Relaxed structures: Ga2Te5

In Ga2Te5, one Te atom in 20 (4-fold site) was replaced by Ni, Zn or Ag. All runs used one cell of 28 atoms, in which the atoms and the lattice relaxed.

Ni substituting for Te (4-fold site) in Ga2Te5 (I4/m), 1 in 20, relaxed in r2SCAN:
{"group": "I4/m", "cell": {"a": 11.379, "c": 13.844}, "sites": [["Ga", "16i", 0.2404, 0.2443, 0.124], ["Ni", "2a", 0, 0, 0], ["Te", "2b", 0, 0, 0.5], ["Te", "4d", 0, 0.5, 0.25], ["Te", "8h", 0.0645, 0.7827, 0], ["Te", "8h", 0.0781, 0.743, 0.5], ["Te", "16i", 0.0755, 0.2469, 0.2581]]}

Ni substituting for Te (4-fold site) in Ga2Te5 (I4/m), 1 in 20, relaxed in PBEsol:
{"group": "I4/m", "cell": {"a": 11.015, "c": 13.65}, "sites": [["Ga", "16i", 0.2408, 0.2452, 0.1237], ["Ni", "2a", 0, 0, 0], ["Te", "2b", 0, 0, 0.5], ["Te", "4d", 0, 0.5, 0.25], ["Te", "8h", 0.0571, 0.7776, 0], ["Te", "8h", 0.0691, 0.734, 0.5], ["Te", "16i", 0.0683, 0.2382, 0.2583]]}

Zn substituting for Te (4-fold site) in Ga2Te5 (I4/m), 1 in 20, relaxed in r2SCAN:
{"group": "I4/m", "cell": {"a": 11.504, "c": 13.8}, "sites": [["Ga", "16i", 0.2466, 0.2486, 0.1238], ["Te", "2b", 0, 0, 0.5], ["Te", "4d", 0, 0.5, 0.25], ["Te", "8h", 0.0723, 0.7642, 0], ["Te", "8h", 0.0754, 0.746, 0.5], ["Te", "16i", 0.0763, 0.2484, 0.2532], ["Zn", "2a", 0, 0, 0]]}

Zn substituting for Te (4-fold site) in Ga2Te5 (I4/m), 1 in 20, relaxed in PBEsol:
{"group": "I4/m", "cell": {"a": 11.133, "c": 13.589}, "sites": [["Ga", "16i", 0.2467, 0.2494, 0.1236], ["Te", "2b", 0, 0, 0.5], ["Te", "4d", 0, 0.5, 0.25], ["Te", "8h", 0.0651, 0.7568, 0], ["Te", "8h", 0.0669, 0.7371, 0.5], ["Te", "16i", 0.0689, 0.2398, 0.2533], ["Zn", "2a", 0, 0, 0]]}

Ag substituting for Te (4-fold site) in Ga2Te5 (I4/m), 1 in 20, relaxed in r2SCAN:
{"group": "I4/m", "cell": {"a": 11.461, "c": 13.834}, "sites": [["Ag", "2a", 0, 0, 0], ["Ga", "16i", 0.2472, 0.2486, 0.1239], ["Te", "2b", 0, 0, 0.5], ["Te", "4d", 0, 0.5, 0.25], ["Te", "8h", 0.0728, 0.7595, 0], ["Te", "8h", 0.0749, 0.7446, 0.5], ["Te", "16i", 0.0758, 0.2471, 0.2525]]}

Ag substituting for Te (4-fold site) in Ga2Te5 (I4/m), 1 in 20, relaxed in PBEsol:
{"group": "I4/m", "cell": {"a": 11.077, "c": 13.631}, "sites": [["Ag", "2a", 0, 0, 0], ["Ga", "16i", 0.247, 0.2493, 0.1237], ["Te", "2b", 0, 0, 0.5], ["Te", "4d", 0, 0.5, 0.25], ["Te", "8h", 0.0651, 0.7535, 0], ["Te", "8h", 0.0665, 0.7352, 0.5], ["Te", "16i", 0.0683, 0.2383, 0.2528]]}
